Relaxed structures: Ti2Pt3Cu3

Films of Ti2Pt3Cu3 with (10-10) faces were cut to different thicknesses. Each has the bulk's composition, and bare surfaces. The in-plane lattice was held at the bulk's, and all atoms relaxed.

The (10-10) surface of Ti2Pt3Cu3 (R32), 4.0 Å film, relaxed in r2SCAN:
16
Lattice="7.0249 0 0 0 8.0134 0 0 0 15.7318" pbc="T T F"
Pt 5.391 7.98 6.388
Cu 0.76 1.281 6.524
Cu 0.632 6.704 6.655
Cu 0.768 4.022 6.796
Ti 4.954 5.562 6.907
Pt 3.01 2.638 7.05
Ti 2.951 8.009 7.15
Pt 2.609 5.493 7.674
Pt 6.122 2.52 8.058
Ti 6.463 0.004 8.581
Pt 6.522 5.375 8.682
Ti 1.442 2.451 8.825
Cu 4.28 3.991 8.936
Cu 4.144 1.31 9.077
Cu 4.273 6.732 9.207
Pt 1.878 0.034 9.344

The (10-10) surface of Ti2Pt3Cu3 (R32), 4.0 Å film, relaxed in PBEsol:
16
Lattice="6.9981 0 0 0 7.945 0 0 0 15.7318" pbc="T T F"
Pt 5.37 7.929 6.434
Cu 0.77 1.284 6.546
Cu 0.61 6.652 6.684
Cu 0.765 3.972 6.762
Ti 4.936 5.473 6.942
Pt 3.039 2.631 7.039
Ti 2.936 7.922 7.125
Pt 2.567 5.431 7.714
Pt 6.067 2.514 8.018
Ti 6.435 0.023 8.607
Pt 6.538 5.314 8.693
Ti 1.437 2.472 8.79
Cu 4.109 1.293 9.048
Cu 4.264 3.973 8.97
Cu 4.269 6.661 9.186
Pt 1.871 0.016 9.298

The (10-10) surface of Ti2Pt3Cu3 (R32), 6.1 Å film, relaxed in r2SCAN:
24
Lattice="7.0249 0 0 0 8.0134 0 0 0 17.7522" pbc="T T F"
Pt 5.802 2.689 6.711
Cu 1.277 3.874 6.707
Pt 5.883 0.032 6.761
Cu 1.395 6.874 6.787
Ti 3.469 1.18 6.854
Pt 6.199 5.386 6.971
Cu 0.914 1.351 7.171
Ti 3.992 4.116 7.53
Cu 3.973 6.64 7.507
Pt 2.39 2.651 8.804
Pt 2.39 0.02 8.948
Cu 4.981 1.336 8.876
Ti 6.844 3.638 8.868
Pt 2.067 5.342 8.876
Ti 6.844 7.046 8.884
Cu 3.973 4.044 10.245
Ti 3.992 6.568 10.222
Cu 0.914 1.32 10.582
Pt 6.199 5.298 10.781
Ti 3.469 1.491 10.898
Pt 5.883 2.639 10.991
Cu 1.395 3.81 10.965
Cu 1.277 6.81 11.045
Pt 5.802 7.996 11.042

The (10-10) surface of Ti2Pt3Cu3 (R32), 6.1 Å film, relaxed in PBEsol:
24
Lattice="6.9981 0 0 0 7.945 0 0 0 17.7522" pbc="T T F"
Pt 5.782 2.671 6.701
Cu 1.282 3.851 6.732
Pt 5.853 0.035 6.755
Ti 3.456 1.186 6.844
Cu 1.384 6.81 6.796
Pt 6.181 5.344 6.989
Cu 0.894 1.342 7.221
Cu 3.949 6.583 7.493
Ti 3.996 4.083 7.562
Pt 2.391 2.628 8.812
Pt 2.391 0.02 8.94
Cu 4.955 1.324 8.876
Ti 6.818 3.571 8.868
Pt 2.047 5.297 8.876
Ti 6.818 7.022 8.885
Ti 3.996 6.51 10.19
Cu 3.949 4.011 10.259
Cu 0.894 1.306 10.531
Pt 6.181 5.249 10.763
Ti 3.456 1.463 10.908
Pt 5.853 2.613 10.997
Cu 1.384 3.783 10.956
Cu 1.282 6.742 11.021
Pt 5.782 7.922 11.051

The (10-10) surface of Ti2Pt3Cu3 (R32), 8.1 Å film, relaxed in r2SCAN:
32
Lattice="7.0249 0 0 0 8.0134 0 0 0 19.7726" pbc="T T F"
Pt 5.81 2.597 6.635
Cu 1.238 3.734 6.576
Pt 6.237 5.3 6.835
Cu 1.434 6.807 6.761
Pt 5.842 7.939 6.782
Ti 3.505 0.866 6.991
Cu 0.912 1.2 7.188
Ti 3.954 4.106 7.238
Cu 4.38 6.448 8.307
Pt 2.444 2.574 8.639
Ti 6.842 3.746 8.759
Pt 2.053 5.262 8.773
Ti 6.961 7.013 8.845
Cu 5.092 1.549 8.905
Pt 2.431 7.915 9.098
Cu 4.089 4.005 9.823
Cu 0.576 1.338 9.949
Pt 5.944 5.441 10.675
Cu 1.579 3.793 10.868
Ti 3.449 6.343 10.927
Pt 5.566 0.08 11
Ti 3.329 1.596 11.013
Pt 5.957 2.769 11.133
Cu 0.867 6.908 11.466
Ti 0.442 1.236 12.534
Cu 4.425 4.142 12.584
Ti 7.017 4.476 12.782
Pt 2.725 0.042 12.937
Pt 2.33 5.416 12.99
Cu 4.946 6.549 13.011
Pt 2.297 2.746 13.138
Cu 4.75 1.608 13.197

The (10-10) surface of Ti2Pt3Cu3 (R32), 8.1 Å film, relaxed in PBEsol:
32
Lattice="6.9981 0 0 0 7.945 0 0 0 19.7726" pbc="T T F"
Pt 5.774 2.58 6.648
Cu 1.235 3.704 6.594
Cu 1.431 6.749 6.775
Pt 5.816 7.873 6.784
Pt 6.222 5.258 6.852
Ti 3.487 0.874 6.978
Cu 0.891 1.198 7.234
Ti 3.924 4.1 7.229
Cu 4.383 6.396 8.337
Pt 2.434 2.564 8.652
Ti 6.813 3.689 8.764
Pt 2.042 5.227 8.786
Ti 6.942 6.964 8.846
Cu 5.058 1.511 8.9
Pt 2.442 7.859 9.095
Cu 4.089 3.978 9.806
Cu 0.59 1.319 9.967
Pt 5.941 5.383 10.678
Cu 1.559 3.786 10.873
Ti 3.443 6.278 10.927
Pt 5.541 0.069 10.987
Ti 3.314 1.608 11.008
Pt 5.933 2.733 11.121
Cu 0.884 6.846 11.435
Ti 0.425 1.196 12.544
Cu 4.39 4.099 12.539
Ti 6.986 4.423 12.795
Pt 2.723 0.039 12.921
Pt 2.317 5.369 12.989
Cu 4.93 6.492 12.997
Pt 2.275 2.717 13.125
Cu 4.734 1.592 13.178

The (10-10) surface of Ti2Pt3Cu3 (R32), 10.1 Å film, relaxed in r2SCAN:
40
Lattice="7.0249 0 0 0 8.0134 0 0 0 21.7931" pbc="T T F"
Cu 1.242 3.71 6.542
Pt 5.81 2.573 6.625
Cu 1.416 6.819 6.724
Pt 5.873 7.912 6.774
Pt 6.265 5.262 6.891
Ti 3.515 0.865 6.957
Cu 0.942 1.202 7.109
Ti 3.935 4.114 7.157
Cu 4.41 6.43 8.296
Pt 2.402 2.574 8.639
Pt 2.055 5.267 8.702
Ti 6.88 3.615 8.777
Cu 5.101 1.503 8.867
Ti 6.99 7.062 8.862
Pt 2.46 7.924 9.051
Cu 4.177 3.974 9.647
Cu 0.829 1.265 10.369
Pt 5.972 5.35 10.637
Pt 5.532 0 10.897
Ti 3.431 1.718 10.939
Cu 1.605 4.007 10.897
Ti 3.431 6.295 10.854
Pt 5.972 2.663 11.156
Cu 0.829 6.748 11.424
Cu 4.177 4.039 12.146
Pt 2.46 0.089 12.742
Ti 6.99 0.951 12.932
Cu 5.101 6.51 12.926
Ti 6.88 4.398 13.016
Pt 2.055 2.746 13.091
Pt 2.402 5.44 13.154
Cu 4.41 1.584 13.497
Ti 3.935 3.9 14.636
Cu 0.942 6.811 14.684
Ti 3.515 7.149 14.836
Pt 6.265 2.751 14.902
Pt 5.873 0.101 15.019
Cu 1.416 1.194 15.069
Pt 5.81 5.441 15.168
Cu 1.242 4.303 15.251

The (10-10) surface of Ti2Pt3Cu3 (R32), 10.1 Å film, relaxed in PBEsol:
40
Lattice="6.9981 0 0 0 7.945 0 0 0 21.7931" pbc="T T F"
Pt 5.766 2.561 6.648
Cu 1.234 3.682 6.569
Cu 1.409 6.759 6.746
Pt 5.839 7.847 6.777
Pt 6.246 5.221 6.932
Ti 3.493 0.872 6.953
Ti 3.896 4.119 7.149
Cu 0.907 1.2 7.191
Cu 4.409 6.384 8.333
Pt 2.407 2.563 8.651
Pt 2.042 5.232 8.726
Ti 6.862 3.552 8.794
Cu 5.08 1.467 8.866
Ti 6.969 7.033 8.869
Pt 2.471 7.868 9.059
Cu 4.181 3.945 9.64
Cu 0.843 1.252 10.386
Pt 5.96 5.306 10.637
Pt 5.505 0 10.897
Ti 3.425 1.718 10.937
Cu 1.58 3.973 10.897
Ti 3.425 6.227 10.857
Pt 5.96 2.639 11.156
Cu 0.843 6.693 11.408
Cu 4.181 4 12.153
Pt 2.471 0.077 12.734
Ti 6.969 0.912 12.924
Cu 5.08 6.478 12.927
Ti 6.862 4.393 12.999
Pt 2.042 2.713 13.067
Pt 2.407 5.382 13.142
Cu 4.409 1.561 13.46
Ti 3.896 3.826 14.644
Cu 0.907 6.745 14.602
Ti 3.493 7.073 14.841
Pt 6.246 2.724 14.861
Pt 5.839 0.098 15.016
Cu 1.409 1.186 15.047
Pt 5.766 5.384 15.145
Cu 1.234 4.263 15.224
